Relaxed structures: SnSi5

One point defect at a time was put into SnSi5: Si vacancy (site 5 of 5); Si-on-Sn antisite; H interstitial. The perfect cell has 36 atoms. Its lattice was held, and the atoms relaxed.

A neutral Si vacancy (site 5 of 5) in SnSi5 (P31m), 36-atom cell, spin-polarized, relaxed in PBE (VASP):
{"group": "R3m", "cell": {"a": 11.948, "c": 19.772}, "sites": [["Si", "3a", 0, 0, 0.305], ["Si", "3a", 0, 0, 0.5237], ["Si", "3a", 0, 0, 0.646], ["Si", "3a", 0, 0, 0.8575], ["Si", "3a", 0, 0, 0.9796], ["Si", "9b", 0.1003, 0.2006, 0.358], ["Si", "9b", 0.1031, 0.2062, 0.6926], ["Si", "9b", 0.1033, 0.2066, 0.0276], ["Si", "9b", 0.1085, 0.2169, 0.4782], ["Si", "9b", 0.1093, 0.2186, 0.8128], ["Si", "9b", 0.1101, 0.2202, 0.1465], ["Si", "18c", 0.0007, 0.3323, 0.1797], ["Sn", "18c", 0, 0.3343, 0.9788]]}

A neutral Si-on-Sn antisite in SnSi5 (P31m), 36-atom cell, relaxed in PBE (VASP):
{"group": "R3", "cell": {"a": 11.948, "c": 19.772}, "sites": [["Si", "3a", 0, 0, 0.1795], ["Si", "3a", 0, 0, 0.5225], ["Si", "3a", 0, 0, 0.6462], ["Si", "3a", 0, 0, 0.8465], ["Si", "9b", 0.0001, 0.666, 0.5235], ["Si", "9b", 0.0002, 0.3344, 0.5125], ["Si", "9b", 0.0036, 0.6679, 0.3128], ["Si", "9b", 0.0965, 0.881, 0.6885], ["Si", "9b", 0.1013, 0.8714, 0.0254], ["Si", "9b", 0.1026, 0.874, 0.3603], ["Si", "9b", 0.108, 0.8856, 0.8102], ["Si", "9b", 0.1083, 0.8858, 0.4813], ["Si", "9b", 0.1089, 0.8846, 0.1455], ["Sn", "3a", 0, 0, 0.3115], ["Sn", "3a", 0, 0, 0.9782], ["Sn", "9b", 0.0008, 0.3337, 0.3118]]}

A neutral H interstitial in SnSi5 (P31m), 36-atom cell, relaxed in PBE (VASP):
37
Lattice="-6.898 0 -6.5907 3.449 5.9739 -6.5907 3.449 -5.9739 -6.5907" pbc="T T T"
Si -0.015 0.036 -16.001
Si -0.011 0.033 -13.591
Si -2.412 -4.076 -12.691
Si 1.05 -1.819 -12.691
Si 4.742 0.022 -12.68
Si 1.054 1.875 -12.667
Si -2.392 4.15 -12.655
Si -2.131 0.045 -12.65
Si -2.344 -3.98 -10.303
Si 1.026 -1.893 -10.324
Si -2.254 0.021 -10.284
Si 4.641 0.126 -10.315
Si 1.109 1.98 -10.289
Si -2.338 4.05 -10.281
H 4.02 -2.948 -9.982
Si -0.021 -3.952 -9.625
Si -3.469 -1.955 -9.622
Si -3.389 1.985 -9.599
Si 3.432 2.049 -9.636
Si -0.016 4 -9.595
Si 3.228 -1.591 -9.516
Si -0.029 0.032 -9.415
Sn -0.015 -3.958 -7.013
Sn -3.462 -1.964 -7.007
Sn 3.403 -1.91 -6.955
Si -0.031 -0.007 -7.018
Sn -3.471 2.008 -6.996
Sn 3.468 2.017 -7.037
Sn 0.002 3.97 -6.963
Si -2.149 0.024 -6.066
Si 1.097 1.793 -6.128
Si 1.027 -1.821 -6.05
Si 1.323 1.587 -3.806
Si 1.107 -1.918 -3.686
Si -2.28 0.023 -3.69
Si -0.041 -0.045 -2.776
Si -0.009 0.023 -0.377
